CaMn2SnO6 (Amm2)

The starting structure is that of CaPbTi2O6 (Amm2), with Ti replaced by Mn, and Pb replaced by Sn.

VASP relaxed the atoms and the lattice in PBE+U, with PBE PAW potentials (O, Ca_pv, Mn_pv, Sn_d), a 520 eV cutoff, Gaussian smearing of 0.05 eV, U = 3.9 eV on Mn d and 6×4×4 k-points along the computed cell's own vectors. r2SCAN was run once at that geometry, with no U, from the same starting spins. The spins are collinear and spin–orbit coupling is left out, so no moment has an orbital part. An atom's moment is the part within a sphere round it, so the atoms' moments needn't add up to the cell's. In a test, such moments on V to Ni lay typically 0.2 to 0.4 μB from measured ordered moments. In a test, a search of spin orders like the one below ended with antiparallel spins for three in four known antiferromagnets, and with parallel ones for seven in eight ferromagnets.

Computing times, on virtual CPUs of a shared server
Method | k-points | Work | Runs | Total CPU time
PBE+U (VASP) | 6×4×4 | 1 cell of 10 atoms, relaxed | 10 | 78 min
r2SCAN (VASP) | 6×4×4 | 1 cell of 10 atoms, fixed geometry | 1 | 8.1 min
A total includes any relaxation, mostly from another method's geometry, and further runs for band edges, spin states, other properties or references, whose cells and meshes can differ.

A machine-learned potential finds that the relaxed structure, once disturbed, distorts and gains about 53 meV per atom or more. The atoms moved far, or the cell changed much in shape, as it relaxed. So its bonds may not be those of the starting structure. In a metal, r2SCAN tends to overstate moments. The PBE+U formation energy is against the pure elements, each relaxed by the same method but with no U on Mn. It includes the fitted corrections of Wang et al. (2021) that the Materials Project uses: −0.687 eV for each O and −1.668 eV for each Mn. In a test on known compounds, such values lay typically 0.05 eV per atom from measured enthalpies, and over 0.18 in one case of ten. It doesn't show whether the crystal is stable against other compounds.

The crystal is orthorhombic, Amm2 (No. 38), with a = 3.901 Å, b = 8.041 Å, c = 7.394 Å. These and the sites are of the conventional cell, and the computed one has 10 atoms.

Element | Site | Position | Spin moment in PBE+U (μB) | Spin moment in r2SCAN (μB)
O | 4e | 1/2, 0.1785, 0.0090 | −0.08 | 0.00
O | 4d | 0, 0.2123, 0.2847 | −0.07 | −0.03
O | 2b | 1/2, 0, 0.3260 | −0.08 | −0.03
O | 2b | 1/2, 0, 0.6756 | −0.05 | 0.00
Ca | 2a | 0, 0, 0.0124 | 0.01 | 0.02
Mn | 4e | 1/2, 0.2505, 0.2596 | 3.76 | 3.52
Sn | 2a | 0, 0, 0.4713 | −0.02 | −0.01

Net spin moment of the 10-atom cell: PBE+U gives 7.23 μB, r2SCAN gives 7.14 μB
Formation energy: PBE+U gives −2.096 eV/atom
Volume: PBE+U gives 11.60 Å³ per atom

In PBE+U the state given has parallel spins, and no gap or one of under 0.1 eV. Its spins started with sizes of 5 μB on Mn. The crystal was first relaxed from a start with parallel spins, and two other patterns of signs were then tried at that geometry. The first state is the one given. The nearest other had antiparallel spins that cancel, and lay 127 meV per atom of Mn above it. An order that wasn't tried may lie lower. The relaxation kept the symmetry of the atoms and their starting spins. Any distortions of under 0.02 Å were then averaged out.